Relaxed structures: Ge2CrWTe6

In a sheet of Ge2CrWTe6, every Ge atom was replaced by Sn or Pb. Each began in the structure of Ge2CrWTe6, and the atoms and the in-plane lattice relaxed within its symmetry.

A sheet of Sn2CrWTe6, spin-polarized, unstable to distortion according to a learned potential, relaxed in PBEsol (VASP):
10
Lattice="6.9782 0 0 -3.4891 6.0433 0 0 0 16.5289" pbc="T T F"
Te 2.816 0.017 6.544
Te 5.555 2.43 6.544
Te 2.096 3.596 6.544
Sn 0 0 6.864
Cr 3.489 2.014 8.264
W 0 4.029 8.264
Sn 0 0 9.665
Te 4.163 0.017 9.984
Te 1.423 2.43 9.984
Te 4.882 3.596 9.984

A sheet of Pb2CrWTe6, spin-polarized, unstable to distortion according to a learned potential, relaxed in PBEsol (VASP):
10
Lattice="6.9703 0 0 -3.4852 6.0365 0 0 0 16.6794" pbc="T T F"
Te 3.161 0.025 6.577
Te 5.369 2.725 6.577
Te 1.926 3.287 6.577
Pb 0 0 6.796
Cr 3.485 2.012 8.34
W 0 4.024 8.34
Pb 0 0 9.883
Te 3.809 0.025 10.102
Te 1.602 2.725 10.102
Te 5.044 3.287 10.102

A sheet of Sn2CrWTe6, held on the lattice of Ge2CrWTe6, spin-polarized, relaxed in PBEsol (VASP):
10
Lattice="6.7986 0 0 -3.3993 5.8878 0 0 0 16.4354" pbc="T T F"
Te 2.8 0.025 6.432
Te 5.377 2.412 6.432
Te 2.021 3.451 6.432
Sn 0 0 6.82
Cr 3.399 1.963 8.218
W 0 3.925 8.218
Sn 0 0 9.615
Te 3.999 0.025 10.003
Te 1.421 2.412 10.003
Te 4.778 3.451 10.003
